Computed properties of MnFe3Au2C2 (Pm)

MnFe3Au2C2 was built from Mn2AuC (R-3m) by replacing 75% of the Mn by Fe in an ordered pattern.

The geometry is from r2SCAN (500 eV cutoff) under symmetry constraints. Values from PBEsol and the machine-learned potential PET-OMat-S follow a separate relaxation.

Computing times, on virtual CPUs of a shared AMD EPYC server
Method | k-points | One run
r2SCAN | 12×7×6 | 2.9 min on 2 CPUs
PBEsol | 12×7×6 | 2.9 min on 1 CPU
r2SCAN+rVV10 | 12×7×6 | 1.9 min on 2 CPUs
PET-OMat-S | n/a | under 1 s on 1 CPU
PBEsol+DMFT (w2dynamics) | 12×8×6 | not given
One run is the wall time to compute the 8-atom cell from scratch, at fixed geometry with those k-points, plus any analysis of its bands, orbitals and charges, which differs between methods. DMFT's k-points and times are for primitive cells, which can have fewer atoms, and one run covers its bands and all the iterations of its loop.

r2SCAN tends to overstate a metal's moments. The formation energy's elemental references include diamond-cubic C and antiferromagnetic fcc Mn. Bulk MnFe3Au2C2 was computed with parallel spins. At its relaxed geometry under PBEsol, the lower of two antiparallel starts ends about 15 meV per magnetic atom higher, and no other order was tried. That test may not hold for r2SCAN, which finds much larger moments.

The crystal is monoclinic (Pm). Its primitive cell in fractional coordinates:
a, b, c = 2.885, 5, 6.681 Å; α, β, γ = 104.64°, 90°, 90°
C 0 0.5008 0.5012
C 0.5 0.9986 0.4944
Fe 0 0.7755 0.3417
Fe 0.5 0.2871 0.3483
Fe 0 0.2142 0.6476
Mn 0.5 0.7254 0.6651
Au 0 0.0019 0.006
Au 0.5 0.4965 0.9958

Property | Method and value
Formation energy (eV/atom) | r2SCAN gives 0.113, PBEsol gives 0.012, PET-OMat-S gives 0.032
Spin moment per atom (μB) | r2SCAN gives 1.06, PBEsol gives 0.93
Volume per atom (Å³) | r2SCAN gives 11.66, PBEsol gives 11.27, PET-OMat-S gives 11.70
Bulk modulus (GPa) | PBEsol gives 209, PET-OMat-S gives 176

It has no band gap in r2SCAN, and the states at the Fermi level are mainly Fe d. Dynamical mean-field theory (PBEsol+DMFT in w2dynamics; U = 6.6 eV and J = 0.82 eV on Fe d; U = 6 eV and J = 0.76 eV on Mn d) describes the paramagnet at 600 K. Such results depend on U and J. The paramagnet is a bad metal, in which d electrons of Mn scatter too strongly to form quasiparticles, so it has no mass enhancement. It has unscreened d moments of up to 2.5 μB.

At 0 K, r2SCAN finds no imaginary vibration at the zone centre. In r2SCAN it is unstable against its elements.